Relaxed structures: TaRu5Al4

One point defect at a time was put into TaRu5Al4: Al-on-Ta antisite; Ru-on-Ta antisite. The perfect cell has 40 atoms. Its lattice was held, and the atoms relaxed.

A neutral Al-on-Ta antisite in TaRu5Al4 (P4/mmm), 40-atom cell, relaxed in r2SCAN:
{"group": "I4/mmm", "cell": {"a": 6.087, "c": 29.875}, "sites": [["Al", "2a", 0, 0, 0], ["Al", "4e", 0, 0, 0.1033], ["Al", "4e", 0, 0, 0.2007], ["Al", "4e", 0, 0, 0.2993], ["Al", "4e", 0, 0, 0.3979], ["Al", "8g", 0, 0.5, 0.103], ["Al", "8g", 0, 0.5, 0.2007], ["Ru", "8f", 0.25, 0.25, 0.25], ["Ru", "16m", 0.2485, 0.2485, 0.0517], ["Ru", "16m", 0.2496, 0.2496, 0.349], ["Ta", "2b", 0, 0, 0.5], ["Ta", "4c", 0, 0.5, 0]]}

A neutral Al-on-Ta antisite in TaRu5Al4 (P4/mmm), 40-atom cell, relaxed in PBEsol:
{"group": "I4/mmm", "cell": {"a": 6.069, "c": 29.786}, "sites": [["Al", "2a", 0, 0, 0], ["Al", "4e", 0, 0, 0.1032], ["Al", "4e", 0, 0, 0.2007], ["Al", "4e", 0, 0, 0.2993], ["Al", "4e", 0, 0, 0.3981], ["Al", "8g", 0, 0.5, 0.1028], ["Al", "8g", 0, 0.5, 0.2008], ["Ru", "8f", 0.25, 0.25, 0.25], ["Ru", "16m", 0.2484, 0.2484, 0.0517], ["Ru", "16m", 0.2495, 0.2495, 0.349], ["Ta", "2b", 0, 0, 0.5], ["Ta", "4c", 0, 0.5, 0]]}

A neutral Ru-on-Ta antisite in TaRu5Al4 (P4/mmm), 40-atom cell, relaxed in r2SCAN:
{"group": "I4/mmm", "cell": {"a": 6.087, "c": 29.875}, "sites": [["Al", "4e", 0, 0, 0.1036], ["Al", "4e", 0, 0, 0.2011], ["Al", "4e", 0, 0, 0.2989], ["Al", "4e", 0, 0, 0.3956], ["Al", "8g", 0, 0.5, 0.1042], ["Al", "8g", 0, 0.5, 0.2011], ["Ru", "2a", 0, 0, 0], ["Ru", "8f", 0.25, 0.25, 0.25], ["Ru", "16m", 0.2493, 0.2493, 0.4479], ["Ru", "16m", 0.25, 0.25, 0.3489], ["Ta", "2b", 0, 0, 0.5], ["Ta", "4c", 0, 0.5, 0]]}

A neutral Ru-on-Ta antisite in TaRu5Al4 (P4/mmm), 40-atom cell, relaxed in PBEsol:
{"group": "I4/mmm", "cell": {"a": 6.069, "c": 29.786}, "sites": [["Al", "4e", 0, 0, 0.1034], ["Al", "4e", 0, 0, 0.201], ["Al", "4e", 0, 0, 0.2989], ["Al", "4e", 0, 0, 0.3957], ["Al", "8g", 0, 0.5, 0.104], ["Al", "8g", 0, 0.5, 0.2011], ["Ru", "2a", 0, 0, 0], ["Ru", "8f", 0.25, 0.25, 0.25], ["Ru", "16m", 0.2494, 0.2494, 0.4478], ["Ru", "16m", 0.2499, 0.2499, 0.1511], ["Ta", "2b", 0, 0, 0.5], ["Ta", "4c", 0, 0.5, 0]]}
